Relaxed structures: Cd3ZnSe2Te2

A uniaxial stress strained Cd3ZnSe2Te2 along [0001]. Positive strain is tensile. Indices refer to the conventional cell of the ordered crystal (P3m1). The atoms and the rest of the lattice relaxed, so that the only stress is the imposed one.

Cd3ZnSe2Te2 (P3m1), relaxed in PBE (our DFT code):
{"group": "P3m1", "cell": {"a": 4.447, "c": 14.639}, "sites": [["Cd", "1b", "1/3", "2/3", 0.9983], ["Cd", "1c", "2/3", "1/3", 0.271], ["Cd", "1c", "2/3", "1/3", 0.7267], ["Se", "1b", "1/3", "2/3", 0.3292], ["Se", "1c", "2/3", "1/3", 0.544], ["Te", "1b", "1/3", "2/3", 0.8045], ["Te", "1c", "2/3", "1/3", 0.0759], ["Zn", "1b", "1/3", "2/3", 0.4987]]}

Cd3ZnSe2Te2 (P3m1), relaxed in PBEsol (SIESTA):
{"group": "P3m1", "cell": {"a": 4.382, "c": 14.398}, "sites": [["Cd", "1b", "1/3", "2/3", 0.9983], ["Cd", "1c", "2/3", "1/3", 0.2715], ["Cd", "1c", "2/3", "1/3", 0.7261], ["Se", "1b", "1/3", "2/3", 0.3291], ["Se", "1c", "2/3", "1/3", 0.5427], ["Te", "1b", "1/3", "2/3", 0.804], ["Te", "1c", "2/3", "1/3", 0.0761], ["Zn", "1b", "1/3", "2/3", 0.5006]]}

Cd3ZnSe2Te2 (P3m1), -1.5% uniaxial strain along [0001], relaxed in PBE (our DFT code):
{"group": "P3m1", "cell": {"a": 4.468, "c": 14.419}, "sites": [["Cd", "1b", "1/3", "2/3", 0.9994], ["Cd", "1c", "2/3", "1/3", 0.2722], ["Cd", "1c", "2/3", "1/3", 0.7276], ["Se", "1b", "1/3", "2/3", 0.3281], ["Se", "1c", "2/3", "1/3", 0.5428], ["Te", "1b", "1/3", "2/3", 0.8036], ["Te", "1c", "2/3", "1/3", 0.0752], ["Zn", "1b", "1/3", "2/3", 0.4994]]}

Cd3ZnSe2Te2 (P3m1), -3% uniaxial strain along [0001], relaxed in PBE (our DFT code):
{"group": "P3m1", "cell": {"a": 4.491, "c": 14.2}, "sites": [["Cd", "1b", "1/3", "2/3", 0.0006], ["Cd", "1c", "2/3", "1/3", 0.2737], ["Cd", "1c", "2/3", "1/3", 0.7284], ["Se", "1b", "1/3", "2/3", 0.327], ["Se", "1c", "2/3", "1/3", 0.5415], ["Te", "1b", "1/3", "2/3", 0.8026], ["Te", "1c", "2/3", "1/3", 0.0745], ["Zn", "1b", "1/3", "2/3", 0.5001]]}

Cd3ZnSe2Te2 (P3m1), -4.5% uniaxial strain along [0001], relaxed in PBE (our DFT code):
{"group": "P3m1", "cell": {"a": 4.514, "c": 13.98}, "sites": [["Cd", "1b", "1/3", "2/3", 0.0019], ["Cd", "1c", "2/3", "1/3", 0.2755], ["Cd", "1c", "2/3", "1/3", 0.7293], ["Se", "1b", "1/3", "2/3", 0.3257], ["Se", "1c", "2/3", "1/3", 0.54], ["Te", "1b", "1/3", "2/3", 0.8014], ["Te", "1c", "2/3", "1/3", 0.0737], ["Zn", "1b", "1/3", "2/3", 0.5008]]}

Cd3ZnSe2Te2 (P3m1), -4.5% uniaxial strain along [0001], relaxed in r2SCAN (our DFT code):
{"group": "P3m1", "cell": {"a": 4.468, "c": 13.857}, "sites": [["Cd", "1b", "1/3", "2/3", 0.0019], ["Cd", "1c", "2/3", "1/3", 0.2763], ["Cd", "1c", "2/3", "1/3", 0.7286], ["Se", "1b", "1/3", "2/3", 0.3259], ["Se", "1c", "2/3", "1/3", 0.5393], ["Te", "1b", "1/3", "2/3", 0.8013], ["Te", "1c", "2/3", "1/3", 0.0743], ["Zn", "1b", "1/3", "2/3", 0.5006]]}

Cd3ZnSe2Te2 (P3m1), -4.5% uniaxial strain along [0001], relaxed in PBEsol (SIESTA):
{"group": "P3m1", "cell": {"a": 4.455, "c": 13.746}, "sites": [["Cd", "1b", "1/3", "2/3", 0.0023], ["Cd", "1c", "2/3", "1/3", 0.2765], ["Cd", "1c", "2/3", "1/3", 0.7288], ["Se", "1b", "1/3", "2/3", 0.3252], ["Se", "1c", "2/3", "1/3", 0.5381], ["Te", "1b", "1/3", "2/3", 0.8007], ["Te", "1c", "2/3", "1/3", 0.0737], ["Zn", "1b", "1/3", "2/3", 0.5031]]}

Cd3ZnSe2Te2 (P3m1), -4.5% uniaxial strain along [0001], other dimensions held, relaxed in PBE (our DFT code):
{"group": "P3m1", "cell": {"a": 4.447, "c": 13.98}, "sites": [["Cd", "1b", "1/3", "2/3", 0.0008], ["Cd", "1c", "2/3", "1/3", 0.2747], ["Cd", "1c", "2/3", "1/3", 0.728], ["Se", "1b", "1/3", "2/3", 0.3267], ["Se", "1c", "2/3", "1/3", 0.54], ["Te", "1b", "1/3", "2/3", 0.8021], ["Te", "1c", "2/3", "1/3", 0.0747], ["Zn", "1b", "1/3", "2/3", 0.5013]]}
